PdV2S2Se4 (C2/m)

The starting structure is a calculated one from the Open Quantum Materials Database.

Structure relaxed by r2SCAN+D3(BJ) in our DFT code. Also run on that structure: the hybrid HSE06+D3(BJ) (our DFT code). Relaxed separately: rVV10 (our DFT code).

Computing times, on virtual CPUs of a shared Intel Xeon server
Method | k-points | One run
r2SCAN+D3(BJ) (our DFT code) | 10×10×10 | 2.6 min on 4 CPUs
r2SCAN+D3(BJ) (VASP) | 10×10×10 | not given
rVV10 (our DFT code) | 10×10×10 | 91 s on 6 CPUs
r2SCAN (our DFT code) | 10×10×10 | 3.1 min on 2 CPUs
HSE06+D3(BJ) (our DFT code) | 10×10×10 | 3.1 min on 16 CPUs
PBEsol+DMFT (w2dynamics) | 12×12×12 | not given
One run is the wall time to compute the 9-atom cell from scratch, at fixed geometry with those k-points, plus any analysis of its bands, orbitals and charges, which differs between methods. DMFT's k-points and times are for primitive cells, which can have fewer atoms, and one run covers its bands and all the iterations of its loop.

The formation energy's elemental references include the S8 molecule. HSE06+D3(BJ) tends to make a metal's bands too wide and its moments too large, so a GGA is often nearer to measurement. The density of states is a broadened average over interpolated bands, and can be 20% or more from the value at the Fermi level itself.

Property | Method and value
Formation energy (eV/atom) | r2SCAN+D3(BJ) gives −0.695, rVV10 gives −0.585
Volume per atom (Å³) | r2SCAN+D3(BJ) gives 19.08, rVV10 gives 19.99
Density of states at E_F (states/eV per atom) | r2SCAN+D3(BJ) gives 0.26, HSE06+D3(BJ) gives 0.17, rVV10 gives 0.29

It has no band gap in r2SCAN+D3(BJ), and the states at the Fermi level are mainly V d and Se p. It has none in HSE06+D3(BJ) either. Dynamical mean-field theory (PBEsol+DMFT in w2dynamics; U = 5.1 eV and J = 0.7 eV on Pd d; U = 4.9 eV and J = 0.64 eV on V d; a static U of 3 eV on S p and 3 eV on Se p) describes the paramagnet at 600 K. Such results depend on U and J, and some true Mott insulators stay metals. The paramagnet is a Fermi liquid. It has a mass enhancement of 1.1 and no large unscreened d moment.

data_PdV2S2Se4
_symmetry_space_group_name_H-M 'C2/m'
_symmetry_Int_Tables_number 12
_cell_length_a 12.112
_cell_length_b 3.154
_cell_length_c 9.848
_cell_angle_alpha 90
_cell_angle_beta 114.08
_cell_angle_gamma 90
loop_
_atom_site_label
_atom_site_fract_x
_atom_site_fract_y
_atom_site_fract_z
S1 0.2085 0 0.1316
V1 0.673 0 0.2866
Se1 0.0034 0 0.25
Se2 0.3346 0 0.4512
Pd1 0 0 0